Relaxed structures: VNiGe

Films of VNiGe were cut with (001), (010), (100) or (110) faces. Each has the bulk's composition, and bare surfaces. Indices refer to the conventional cell of the ordered crystal (P21/m). The in-plane lattice was held at the bulk's, and all atoms relaxed.

VNiGe (P21/m), relaxed in PBEsol:
{"group": "P2_1/m", "cell": {"a": 2.741, "b": 4.036, "c": 6.751, "beta": 96.01}, "sites": [["Ge", "2e", 0.3296, 0.25, 0.7458], ["Ni", "2e", 0.2631, 0.75, 0.5625], ["V", "2e", 0.1507, 0.25, 0.1008]]}

VNiGe (P21/m), relaxed in r2SCAN+rVV10:
{"group": "P2_1/m", "cell": {"a": 2.748, "b": 4.039, "c": 6.757, "beta": 96.05}, "sites": [["Ge", "2e", 0.3307, 0.25, 0.7451], ["Ni", "2e", 0.2626, 0.75, 0.5617], ["V", "2e", 0.1493, 0.25, 0.1007]]}

The (001) surface of VNiGe (P21/m), 13.4 Å film, relaxed in r2SCAN:
12
Lattice="2.7615 0 0 0 4.0459 0 0 0 25.0758" pbc="T T F"
Ge 1.408 1.011 6.79
V 0.027 3.034 7.32
Ni 0.027 1.011 9.025
Ni 1.407 3.034 9.304
Ge 0.026 3.034 11.156
V 1.409 1.011 11.404
V 0.015 3.034 13.672
Ge 1.397 1.011 13.92
Ni 0.017 1.011 15.772
Ni 1.396 3.034 16.051
V 1.397 1.011 17.756
Ge 0.016 3.034 18.286

The (001) surface of VNiGe (P21/m), 13.4 Å film, relaxed in PBEsol:
12
Lattice="2.7413 0 0 0 4.0362 0 0 0 25.0758" pbc="T T F"
Ge 1.394 1.009 6.8
V 0.023 3.027 7.341
Ni 0.023 1.009 9.037
Ni 1.394 3.027 9.318
Ge 0.023 3.027 11.172
V 1.394 1.009 11.407
V 0.019 3.027 13.669
Ge 1.39 1.009 13.904
Ni 0.019 1.009 15.758
Ni 1.39 3.027 16.038
V 1.39 1.009 17.735
Ge 0.019 3.027 18.276

The (001) surface of VNiGe (P21/m), 13.4 Å film, relaxed in r2SCAN+rVV10:
12
Lattice="2.7485 0 0 0 4.0383 0 0 0 25.0758" pbc="T T F"
Ge 1.395 1.01 6.793
V 0.021 3.029 7.331
Ni 0.022 1.01 9.033
Ni 1.395 3.029 9.314
Ge 0.021 3.029 11.163
V 1.397 1.01 11.405
V 0.021 3.029 13.671
Ge 1.396 1.01 13.913
Ni 0.022 1.01 15.762
Ni 1.395 3.029 16.043
V 1.396 1.01 17.745
Ge 0.022 3.029 18.283

The (010) surface of VNiGe (P21/m), 12.1 Å film, relaxed in r2SCAN:
18
Lattice="6.775 -0.0034 0 -0.2893 2.7463 0 0 0 23.0901" pbc="T T F"
Ge 1.556 1.744 6.36
Ni 3.779 0.764 6.527
V 5.896 2.415 6.583
V 0.645 0.399 8.481
Ge 4.956 0.925 8.533
Ni 2.718 2.022 8.491
Ni 3.722 0.721 10.525
Ge 1.534 1.842 10.528
V 5.85 2.332 10.552
V 0.635 0.411 12.538
Ge 4.952 0.901 12.563
Ni 2.764 2.022 12.565
Ni 3.767 0.721 14.599
Ge 1.53 1.818 14.557
V 5.841 2.344 14.609
V 0.589 0.328 16.507
Ni 2.707 1.979 16.563
Ge 4.93 0.998 16.73

The (010) surface of VNiGe (P21/m), 12.1 Å film, relaxed in PBEsol:
18
Lattice="6.7514 -0.0002 0 -0.287 2.7262 0 0 0 23.0901" pbc="T T F"
Ge 1.564 1.732 6.373
Ni 3.785 0.756 6.534
V 5.88 2.399 6.594
V 0.647 0.399 8.486
Ge 4.949 0.93 8.542
Ni 2.715 2.007 8.497
Ni 3.715 0.719 10.53
Ge 1.525 1.826 10.526
V 5.832 2.317 10.557
V 0.632 0.409 12.533
Ge 4.939 0.9 12.564
Ni 2.749 2.007 12.56
Ge 1.515 1.796 14.548
Ni 3.75 0.719 14.593
V 5.818 2.327 14.604
V 0.584 0.327 16.496
Ni 2.679 1.97 16.556
Ge 4.9 0.994 16.717

The (010) surface of VNiGe (P21/m), 12.1 Å film, relaxed in r2SCAN+rVV10:
18
Lattice="6.7579 -0.0018 0 -0.2879 2.7333 0 0 0 23.0901" pbc="T T F"
Ge 1.551 1.733 6.365
Ni 3.769 0.756 6.534
V 5.877 2.407 6.58
V 0.643 0.396 8.485
Ge 4.945 0.927 8.537
Ni 2.713 2.012 8.496
Ni 3.712 0.717 10.527
Ge 1.529 1.829 10.529
V 5.836 2.324 10.553
V 0.634 0.408 12.537
Ge 4.941 0.903 12.561
Ni 2.758 2.014 12.563
Ni 3.757 0.719 14.594
Ge 1.525 1.804 14.553
V 5.827 2.335 14.605
V 0.593 0.324 16.51
Ni 2.701 1.976 16.557
Ge 4.919 0.998 16.725

The (100) surface of VNiGe (P21/m), 10.9 Å film, relaxed in r2SCAN:
24
Lattice="4.0459 0 0 0 6.775 0 0 0 22.9756" pbc="T T F"
Ge 1.011 5.407 6.432
Ni 3.034 4.362 6.836
V 1.011 1.017 7.154
V 3.034 6.518 7.925
Ge 3.034 2.278 7.956
Ni 1.011 3.499 8.028
Ge 1.011 5.59 9.231
Ni 3.034 4.328 9.46
V 1.011 1.3 9.593
V 3.034 6.692 10.61
Ni 1.011 3.652 10.829
Ge 3.034 2.403 10.902
Ni 3.034 4.563 12.146
Ge 1.011 5.812 12.074
V 1.011 1.522 12.366
V 3.034 0.14 13.383
Ni 1.011 3.887 13.516
Ge 3.034 2.624 13.744
Ni 3.034 4.716 14.947
Ge 1.011 5.937 15.019
V 1.011 1.696 15.05
V 3.034 0.423 15.822
Ni 1.011 3.852 16.139
Ge 3.034 2.808 16.544

The (100) surface of VNiGe (P21/m), 10.9 Å film, relaxed in PBEsol:
24
Lattice="4.0362 0 0 0 6.7514 0 0 0 22.9756" pbc="T T F"
Ge 1.009 5.407 6.466
Ni 3.027 4.363 6.874
V 1.009 1.038 7.186
V 3.027 6.523 7.938
Ge 3.027 2.29 7.983
Ni 1.009 3.51 8.074
Ge 1.009 5.606 9.252
Ni 3.027 4.348 9.482
V 1.009 1.317 9.593
V 3.027 6.672 10.643
Ni 1.009 3.648 10.83
Ge 3.027 2.397 10.886
Ni 3.027 4.538 12.146
Ge 1.009 5.789 12.089
V 1.009 1.514 12.333
V 3.027 0.118 13.382
Ni 1.009 3.838 13.493
Ge 3.027 2.58 13.723
Ni 3.027 4.676 14.902
V 1.009 1.663 15.037
Ge 1.009 5.896 14.993
V 3.027 0.397 15.79
Ni 1.009 3.823 16.102
Ge 3.027 2.779 16.509

The (100) surface of VNiGe (P21/m), 10.9 Å film, relaxed in r2SCAN+rVV10:
24
Lattice="4.0383 0 0 0 6.7579 0 0 0 22.9756" pbc="T T F"
Ge 1.01 5.386 6.444
Ni 3.029 4.341 6.857
V 1.01 1.014 7.16
V 3.029 6.497 7.933
Ge 3.029 2.265 7.981
Ni 1.01 3.487 8.051
Ge 1.01 5.576 9.239
Ni 3.029 4.317 9.472
V 1.01 1.295 9.602
V 3.029 6.675 10.612
Ni 1.01 3.642 10.832
Ge 3.029 2.396 10.908
Ni 3.029 4.551 12.144
Ge 1.01 5.798 12.067
V 1.01 1.519 12.363
V 3.029 0.141 13.373
Ni 1.01 3.877 13.504
Ge 3.029 2.618 13.737
Ni 3.029 4.707 14.925
V 1.01 1.697 15.043
Ge 1.01 5.929 14.994
V 3.029 0.422 15.815
Ni 1.01 3.853 16.118
Ge 3.029 2.808 16.531

The (110) surface of VNiGe (P21/m), 11.3 Å film, relaxed in r2SCAN:
30
Lattice="6.775 -0.0019 0 -0.2893 4.8899 0 0 0 23.9369" pbc="T T F"
Ge 1.659 0.05 6.548
V 0.65 2.473 6.782
Ni 2.943 1.808 7.635
Ni 3.699 4.406 7.57
Ge 5.251 1.557 7.96
V 6.13 3.949 8.287
Ge 1.819 3.637 8.796
V 0.882 1.207 8.866
Ni 4.099 2.965 9.647
Ni 3.317 0.496 9.816
Ge 5.537 0.01 10.539
V 6.405 2.439 10.625
Ge 2.109 2.113 11.065
V 0.914 4.535 11.092
Ni 4.307 1.535 11.952
Ni 3.33 3.94 11.985
V -0.052 0.942 12.845
Ge 5.529 3.362 12.872
V 1.232 3.036 13.312
Ge 2.39 0.575 13.398
Ni 4.609 0.089 14.121
Ni 3.538 2.51 14.29
Ge 5.819 1.838 15.141
V -0.019 4.27 15.071
V 1.507 1.526 15.65
Ge 2.386 3.918 15.977
Ni 4.694 3.667 16.302
Ni 3.938 1.069 16.367
V 0.212 3.004 17.155
Ge 6.267 0.535 17.389

The (110) surface of VNiGe (P21/m), 11.3 Å film, relaxed in PBEsol:
30
Lattice="6.7514 -0.0001 0 -0.287 4.8706 0 0 0 23.9369" pbc="T T F"
Ge 1.643 0.052 6.581
V 0.627 2.476 6.81
Ni 3.678 4.359 7.578
Ni 2.923 1.794 7.655
Ge 5.22 1.523 8
V 6.112 3.909 8.305
Ge 1.806 3.61 8.821
V 0.869 1.195 8.887
Ni 4.081 2.949 9.664
Ni 3.302 0.491 9.82
Ge 5.521 0.008 10.539
V 6.386 2.425 10.636
Ge 2.099 2.101 11.072
V 0.908 4.521 11.091
Ni 4.298 1.529 11.948
Ni 3.314 3.926 11.989
V -0.047 0.934 12.846
Ge 5.513 3.354 12.864
V 1.226 3.03 13.301
Ge 2.378 0.577 13.398
Ni 4.598 0.094 14.116
Ni 3.531 2.506 14.273
V -0.008 4.26 15.05
Ge 5.806 1.845 15.116
V 1.5 1.547 15.632
Ge 2.392 3.932 15.937
Ni 4.689 3.661 16.282
Ni 3.934 1.096 16.359
V 0.234 2.979 17.127
Ge 6.256 0.532 17.356

The (110) surface of VNiGe (P21/m), 11.3 Å film, relaxed in r2SCAN+rVV10:
30
Lattice="6.7579 -0.001 0 -0.2879 4.8764 0 0 0 23.9369" pbc="T T F"
Ge 1.657 0.045 6.561
V 0.643 2.46 6.79
Ni 2.936 1.799 7.647
Ni 3.693 4.38 7.581
Ge 5.235 1.546 7.979
V 6.112 3.934 8.3
Ge 1.812 3.622 8.807
V 0.88 1.198 8.877
Ni 4.085 2.951 9.661
Ni 3.311 0.492 9.82
Ge 5.523 0.008 10.545
V 6.388 2.43 10.629
Ge 2.103 2.106 11.068
V 0.914 4.522 11.094
Ni 4.295 1.53 11.954
Ni 3.324 3.931 11.983
V -0.053 0.939 12.843
Ge 5.515 3.355 12.869
V 1.23 3.031 13.308
Ge 2.384 0.576 13.392
Ni 4.596 0.092 14.117
Ni 3.534 2.509 14.276
Ge 5.807 1.839 15.13
V -0.019 4.264 15.06
V 1.506 1.526 15.637
Ge 2.384 3.915 15.958
Ni 4.683 3.661 16.29
Ni 3.925 1.08 16.356
V 0.218 3.002 17.147
Ge 6.249 0.539 17.376
